Relaxed structures: NiCu4

Hydrostatic pressure was applied to NiCu4. The atoms and the lattice relaxed at each pressure.

NiCu4 (P42/m), relaxed in r2SCAN (VASP):
{"group": "P4_2/m", "cell": {"a": 5.656, "c": 7.013}, "sites": [["Cu", "2a", 0, 0, 0], ["Cu", "2f", 0.5, 0.5, 0.25], ["Cu", "4j", 0.2028, 0.402, 0.5], ["Cu", "8k", 0.1008, 0.6992, 0.2495], ["Ni", "4j", 0.1968, 0.4, 0]]}

NiCu4 (P42/m), at 4 GPa, relaxed in r2SCAN (VASP):
{"group": "P4_2/m", "cell": {"a": 5.617, "c": 6.957}, "sites": [["Cu", "2a", 0, 0, 0], ["Cu", "2f", 0.5, 0.5, 0.25], ["Cu", "4j", 0.2025, 0.4017, 0.5], ["Cu", "8k", 0.1007, 0.6993, 0.2495], ["Ni", "4j", 0.197, 0.4001, 0]]}

NiCu4 (P42/m), at 4 GPa, relaxed in PBEsol (VASP):
{"group": "P4_2/m", "cell": {"a": 5.598, "c": 6.938}, "sites": [["Cu", "2a", 0, 0, 0], ["Cu", "2f", 0.5, 0.5, 0.25], ["Cu", "4j", 0.2026, 0.4018, 0.5], ["Cu", "8k", 0.1007, 0.6992, 0.2496], ["Ni", "4j", 0.197, 0.4001, 0]]}

NiCu4 (P42/m), at 8 GPa, relaxed in r2SCAN (VASP):
{"group": "P4_2/m", "cell": {"a": 5.583, "c": 6.906}, "sites": [["Cu", "2a", 0, 0, 0], ["Cu", "2f", 0.5, 0.5, 0.25], ["Cu", "4j", 0.2023, 0.4016, 0.5], ["Cu", "8k", 0.1007, 0.6993, 0.2496], ["Ni", "4j", 0.1972, 0.4001, 0]]}

NiCu4 (P42/m), at 8 GPa, relaxed in PBEsol (VASP):
{"group": "P4_2/m", "cell": {"a": 5.561, "c": 6.893}, "sites": [["Cu", "2a", 0, 0, 0], ["Cu", "2f", 0.5, 0.5, 0.25], ["Cu", "4j", 0.2024, 0.4017, 0.5], ["Cu", "8k", 0.1007, 0.6993, 0.2496], ["Ni", "4j", 0.1972, 0.4001, 0]]}

NiCu4 (P42/m), at 12 GPa, relaxed in r2SCAN (VASP):
{"group": "P4_2/m", "cell": {"a": 5.551, "c": 6.862}, "sites": [["Cu", "2a", 0, 0, 0], ["Cu", "2f", 0.5, 0.5, 0.25], ["Cu", "4j", 0.2021, 0.4015, 0.5], ["Cu", "8k", 0.1006, 0.6994, 0.2496], ["Ni", "4j", 0.1973, 0.4001, 0]]}

NiCu4 (P42/m), at 12 GPa, relaxed in PBEsol (VASP):
{"group": "P4_2/m", "cell": {"a": 5.528, "c": 6.854}, "sites": [["Cu", "2a", 0, 0, 0], ["Cu", "2f", 0.5, 0.5, 0.25], ["Cu", "4j", 0.2022, 0.4016, 0.5], ["Cu", "8k", 0.1006, 0.6993, 0.2496], ["Ni", "4j", 0.1973, 0.4001, 0]]}
